Relaxed structures: MgSnO2

One point defect at a time was put into MgSnO2: Mg vacancy; Sn vacancy; F interstitial. The perfect cell has 32 atoms. Its lattice was held, and the atoms relaxed.

MgSnO2 (Aem2), relaxed in rVV10:
{"group": "Aem2", "cell": {"a": 10.201, "b": 4.497, "c": 5.039}, "sites": [["Mg", "4c", 0.4065, 0.25, 0.1998], ["O", "4c", 0.2208, 0.25, 0.2995], ["O", "4c", 0.3994, 0.25, 0.7861], ["Sn", "4c", 0.166, 0.25, 0.7146]]}

A neutral Mg vacancy in MgSnO2 (Aem2), 32-atom cell, relaxed in rVV10:
31
Lattice="-5.0387 4.4974 -0.0001 -5.0387 -4.4974 -0.0001 -0.0002 0 10.201" pbc="T T T"
Sn -2.682 -2.24 0.329
Sn -0.133 0 0.327
Sn -2.682 2.24 0.329
Sn -5.216 0 0.507
O -4.813 -2.239 0.846
O -4.813 2.239 0.846
O -7.312 0 0.935
O -2.251 0 0.865
O -9.845 0 2.517
O -4.846 0 2.622
O -7.358 -2.316 2.711
O -7.358 2.316 2.711
Mg -5.293 -2.495 2.806
Mg -2.775 0 2.787
Mg -5.293 2.495 2.806
Mg -7.797 0 2.852
Mg -5.095 0 4.645
Mg -2.763 -2.182 4.663
O -4.824 -2.109 4.707
O -4.824 2.109 4.707
Mg -2.763 2.182 4.663
O -7.282 0 4.803
O -2.83 0 4.832
O -7.277 -2.289 6.577
O -7.277 2.289 6.577
Sn -5.187 -2.392 6.752
O -4.997 0 6.76
Sn -5.187 2.392 6.752
O -9.846 0 6.862
Sn -7.559 0 7.108
Sn -2.813 0 7.146

A neutral Mg vacancy in MgSnO2 (Aem2), 32-atom cell, relaxed in r2SCAN+D3(BJ):
31
Lattice="-4.8936 4.3608 -0.0001 -4.8936 -4.3608 -0.0001 -0.0002 0 10.1362" pbc="T T T"
Sn -2.597 -2.144 0.332
Sn -0.122 0 0.329
Sn -2.597 2.144 0.332
Sn -5.023 0 0.45
O -4.661 -2.169 0.848
O -4.661 2.169 0.848
O -7.068 0 0.852
O -2.175 0 0.89
O -9.578 0 2.455
O -4.699 0 2.573
O -7.184 -2.23 2.651
Mg -7.541 0 2.712
O -7.184 2.23 2.651
Mg -5.114 -2.357 2.777
Mg -2.646 0 2.83
Mg -5.114 2.357 2.777
Mg -2.673 -2.366 4.639
O -7.036 0 4.57
Mg -4.977 0 4.598
Mg -2.673 2.366 4.639
O -4.727 -2.082 4.7
O -4.727 2.082 4.7
O -2.733 0 4.855
O -7.116 -2.06 6.567
O -7.116 2.06 6.567
Sn -5.067 -2.292 6.703
O -4.873 0 6.705
Sn -5.067 2.292 6.703
O -9.451 0 6.802
Sn -2.735 0 6.999
Sn -7.418 0 7.565

A neutral Sn vacancy in MgSnO2 (Aem2), 32-atom cell, relaxed in rVV10:
31
Lattice="-5.0387 4.4974 -0.0001 -5.0387 -4.4974 -0.0001 -0.0002 0 10.201" pbc="T T T"
Sn -2.64 -2.171 0.231
Sn -2.64 2.171 0.231
O -2.932 0 0.715
O -4.845 -2.037 0.761
O -7.101 0 0.824
O -4.845 2.037 0.761
Sn -5.057 0 0.882
O -7.359 -2.359 2.624
Mg -7.906 0 2.612
O -7.359 2.359 2.624
Mg -5.291 -2.499 2.698
Mg -5.291 2.499 2.698
O -9.923 0 2.783
Mg -2.66 0 2.794
O -4.737 0 2.876
O -7.409 0 4.516
Mg -2.762 -2.396 4.644
Mg -2.762 2.396 4.644
Mg -5.395 0 4.678
O -4.859 -2.305 4.756
O -2.239 0 4.818
Mg -0.135 0 4.769
O -4.859 2.305 4.756
O -4.788 0 6.537
O -7.318 -2.089 6.566
O -7.318 2.089 6.566
O -9.765 0 6.689
Sn -2.643 0 6.98
Sn -5.211 -2.196 7.096
Sn -5.211 2.196 7.096
Sn -7.8 0 7.483

A neutral Sn vacancy in MgSnO2 (Aem2), 32-atom cell, relaxed in r2SCAN+D3(BJ):
31
Lattice="-4.8936 4.3608 -0.0001 -4.8936 -4.3608 -0.0001 -0.0002 0 10.1362" pbc="T T T"
Sn -2.56 -2.12 0.197
Sn -2.56 2.12 0.197
O -2.818 0 0.722
O -4.682 -1.991 0.756
O -6.9 0 0.817
O -4.682 1.991 0.756
Sn -4.894 0 0.856
O -7.177 -2.244 2.594
Mg -7.687 0 2.595
O -7.177 2.244 2.594
Mg -5.106 -2.355 2.695
Mg -2.489 0 2.745
Mg -5.106 2.355 2.695
O -9.72 0 2.764
O -4.625 0 2.832
O -7.247 0 4.493
Mg -2.656 -2.289 4.616
Mg -5.233 0 4.648
Mg -2.656 2.289 4.616
Mg -0.089 0 4.731
O -4.753 -2.205 4.752
O -2.206 0 4.806
O -4.753 2.205 4.752
O -7.108 -2.009 6.523
O -4.654 0 6.492
O -7.108 2.009 6.523
O -9.479 0 6.63
Sn -2.572 0 6.947
Sn -5.07 -2.126 7.068
Sn -5.07 2.126 7.068
Sn -7.59 0 7.475

A neutral F interstitial in MgSnO2 (Aem2), 32-atom cell, relaxed in rVV10:
{"group": "C2", "cell": {"a": 8.995, "b": 10.077, "c": 10.201, "beta": 90.0}, "sites": [["F", "2b", 0, 0.9888, 0.5], ["Mg", "4c", 0.1238, 0.6515, 0.9069], ["Mg", "4c", 0.1243, 0.9016, 0.0947], ["Mg", "4c", 0.1282, 0.1506, 0.9066], ["Mg", "4c", 0.1297, 0.4019, 0.0922], ["O", "4c", 0.1093, 0.3646, 0.2801], ["O", "4c", 0.1164, 0.596, 0.7224], ["O", "4c", 0.1164, 0.8488, 0.2801], ["O", "4c", 0.1204, 0.0976, 0.721], ["O", "4c", 0.127, 0.1101, 0.1006], ["O", "4c", 0.1274, 0.8575, 0.9035], ["O", "4c", 0.1276, 0.6077, 0.0996], ["O", "4c", 0.1314, 0.3563, 0.8992], ["Sn", "4c", 0.1193, 0.8901, 0.6691], ["Sn", "4c", 0.1257, 0.6366, 0.3349], ["Sn", "4c", 0.1269, 0.1517, 0.3309], ["Sn", "4c", 0.129, 0.3917, 0.6708]]}
